Relaxed structures: Ti2Pt2NiCuZn2

In Ti2Pt2NiCuZn2, every Pt atom was replaced by Pd, Ag or Au. Each began in the structure of Ti2Pt2NiCuZn2, and the atoms and the lattice relaxed within its symmetry.

Ti2Pt2NiCuZn2 (P-4m2), relaxed in vdW-DF3-opt1 (Quantum ESPRESSO) (doubtful: the k-mesh, or the interpolation on it, may be too coarse):
{"group": "P-4m2", "cell": {"a": 4.259, "c": 6.078}, "sites": [["Cu", "1c", 0.5, 0.5, 0.5], ["Ni", "1a", 0, 0, 0], ["Pt", "1b", 0.5, 0.5, 0], ["Pt", "1d", 0, 0, 0.5], ["Ti", "2g", 0, 0.5, 0.2435], ["Zn", "2g", 0, 0.5, 0.7495]]}

Ti2Pt2NiCuZn2 (P-4m2), relaxed in HSE06 (our DFT code) (doubtful: the k-mesh, or the interpolation on it, may be too coarse):
{"group": "P-4m2", "cell": {"a": 4.259, "c": 6.18}, "sites": [["Cu", "1c", 0.5, 0.5, 0.5], ["Ni", "1a", 0, 0, 0], ["Pt", "1b", 0.5, 0.5, 0], ["Pt", "1d", 0, 0, 0.5], ["Ti", "2g", 0, 0.5, 0.2419], ["Zn", "2g", 0, 0.5, 0.7495]]}

Ti2Pd2NiCuZn2 (P-4m2), unstable to distortion according to a learned potential, relaxed in PBEsol (our DFT code) (doubtful: the k-mesh, or the interpolation on it, may be too coarse):
{"group": "P-4m2", "cell": {"a": 4.249, "c": 6.018}, "sites": [["Cu", "1c", 0.5, 0.5, 0.5], ["Ni", "1a", 0, 0, 0], ["Pd", "1b", 0.5, 0.5, 0], ["Pd", "1d", 0, 0, 0.5], ["Ti", "2g", 0, 0.5, 0.2422], ["Zn", "2g", 0, 0.5, 0.7493]]}

Ti2Pd2NiCuZn2 (P-4m2), unstable to distortion according to a learned potential, relaxed in vdW-DF3-opt1 (Quantum ESPRESSO) (doubtful: the k-mesh, or the interpolation on it, may be too coarse):
{"group": "P-4m2", "cell": {"a": 4.254, "c": 6.029}, "sites": [["Cu", "1c", 0.5, 0.5, 0.5], ["Ni", "1a", 0, 0, 0], ["Pd", "1b", 0.5, 0.5, 0], ["Pd", "1d", 0, 0, 0.5], ["Ti", "2g", 0, 0.5, 0.2421], ["Zn", "2g", 0, 0.5, 0.7494]]}

Ti2Pd2NiCuZn2 (P-4m2), unstable to distortion according to a learned potential, relaxed in HSE06 (our DFT code) (doubtful: the k-mesh, or the interpolation on it, may be too coarse):
{"group": "P-4m2", "cell": {"a": 4.253, "c": 6.167}, "sites": [["Cu", "1c", 0.5, 0.5, 0.5], ["Ni", "1a", 0, 0, 0], ["Pd", "1b", 0.5, 0.5, 0], ["Pd", "1d", 0, 0, 0.5], ["Ti", "2g", 0, 0.5, 0.2396], ["Zn", "2g", 0, 0.5, 0.7498]]}

Ti2Pd2NiCuZn2 (P-4m2), unstable to distortion according to a learned potential, relaxed in HSEsol+SOC (our DFT code) (doubtful: the k-mesh, or the interpolation on it, may be too coarse):
{"group": "P-4m2", "cell": {"a": 4.206, "c": 6.11}, "sites": [["Cu", "1c", 0.5, 0.5, 0.5], ["Ni", "1a", 0, 0, 0], ["Pd", "1b", 0.5, 0.5, 0], ["Pd", "1d", 0, 0, 0.5], ["Ti", "2g", 0, 0.5, 0.2403], ["Zn", "2g", 0, 0.5, 0.7498]]}

Ti2Ag2NiCuZn2 (P-4m2), relaxed in PBEsol (our DFT code) (doubtful: the k-mesh, or the interpolation on it, may be too coarse):
{"group": "P-4m2", "cell": {"a": 4.314, "c": 6.093}, "sites": [["Ag", "1b", 0.5, 0.5, 0], ["Ag", "1d", 0, 0, 0.5], ["Cu", "1c", 0.5, 0.5, 0.5], ["Ni", "1a", 0, 0, 0], ["Ti", "2g", 0, 0.5, 0.241], ["Zn", "2g", 0, 0.5, 0.7499]]}

Ti2Ag2NiCuZn2 (P-4m2), relaxed in vdW-DF3-opt1 (Quantum ESPRESSO) (doubtful: the k-mesh, or the interpolation on it, may be too coarse):
{"group": "P-4m2", "cell": {"a": 4.32, "c": 6.105}, "sites": [["Ag", "1b", 0.5, 0.5, 0], ["Ag", "1d", 0, 0, 0.5], ["Cu", "1c", 0.5, 0.5, 0.5], ["Ni", "1a", 0, 0, 0], ["Ti", "2g", 0, 0.5, 0.241], ["Zn", "2g", 0, 0.5, 0.75]]}

Ti2Ag2NiCuZn2 (P-4m2), relaxed in HSE06 (our DFT code) (doubtful: the k-mesh, or the interpolation on it, may be too coarse):
{"group": "P-4m2", "cell": {"a": 4.392, "c": 6.076}, "sites": [["Ag", "1b", 0.5, 0.5, 0], ["Ag", "1d", 0, 0, 0.5], ["Cu", "1c", 0.5, 0.5, 0.5], ["Ni", "1a", 0, 0, 0], ["Ti", "2g", 0, 0.5, 0.2385], ["Zn", "2g", 0, 0.5, 0.7499]]}

Ti2Ag2NiCuZn2 (P-4m2), relaxed in HSEsol+SOC (our DFT code) (doubtful: the k-mesh, or the interpolation on it, may be too coarse):
{"group": "P-4m2", "cell": {"a": 4.339, "c": 6.009}, "sites": [["Ag", "1b", 0.5, 0.5, 0], ["Ag", "1d", 0, 0, 0.5], ["Cu", "1c", 0.5, 0.5, 0.5], ["Ni", "1a", 0, 0, 0], ["Ti", "2g", 0, 0.5, 0.2389], ["Zn", "2g", 0, 0.5, 0.7496]]}

Ti2Au2NiCuZn2 (P-4m2), unstable to distortion according to a learned potential, relaxed in PBEsol (our DFT code) (doubtful: the k-mesh, or the interpolation on it, may be too coarse):
{"group": "P-4m2", "cell": {"a": 4.302, "c": 6.182}, "sites": [["Au", "1b", 0.5, 0.5, 0], ["Au", "1d", 0, 0, 0.5], ["Cu", "1c", 0.5, 0.5, 0.5], ["Ni", "1a", 0, 0, 0], ["Ti", "2g", 0, 0.5, 0.242], ["Zn", "2g", 0, 0.5, 0.7499]]}

Ti2Au2NiCuZn2 (P-4m2), unstable to distortion according to a learned potential, relaxed in vdW-DF3-opt1 (Quantum ESPRESSO) (doubtful: the k-mesh, or the interpolation on it, may be too coarse):
{"group": "P-4m2", "cell": {"a": 4.305, "c": 6.205}, "sites": [["Au", "1b", 0.5, 0.5, 0], ["Au", "1d", 0, 0, 0.5], ["Cu", "1c", 0.5, 0.5, 0.5], ["Ni", "1a", 0, 0, 0], ["Ti", "2g", 0, 0.5, 0.242], ["Zn", "2g", 0, 0.5, 0.7501]]}

Ti2Au2NiCuZn2 (P-4m2), unstable to distortion according to a learned potential, relaxed in HSE06 (our DFT code) (doubtful: the k-mesh, or the interpolation on it, may be too coarse):
{"group": "P-4m2", "cell": {"a": 4.406, "c": 6.044}, "sites": [["Au", "1b", 0.5, 0.5, 0], ["Au", "1d", 0, 0, 0.5], ["Cu", "1c", 0.5, 0.5, 0.5], ["Ni", "1a", 0, 0, 0], ["Ti", "2g", 0, 0.5, 0.2395], ["Zn", "2g", 0, 0.5, 0.7493]]}

Ti2Au2NiCuZn2 (P-4m2), unstable to distortion according to a learned potential, relaxed in HSEsol+SOC (our DFT code) (doubtful: the k-mesh, or the interpolation on it, may be too coarse):
{"group": "P-4m2", "cell": {"a": 4.352, "c": 5.984}, "sites": [["Au", "1b", 0.5, 0.5, 0], ["Au", "1d", 0, 0, 0.5], ["Cu", "1c", 0.5, 0.5, 0.5], ["Ni", "1a", 0, 0, 0], ["Ti", "2g", 0, 0.5, 0.2399], ["Zn", "2g", 0, 0.5, 0.7489]]}
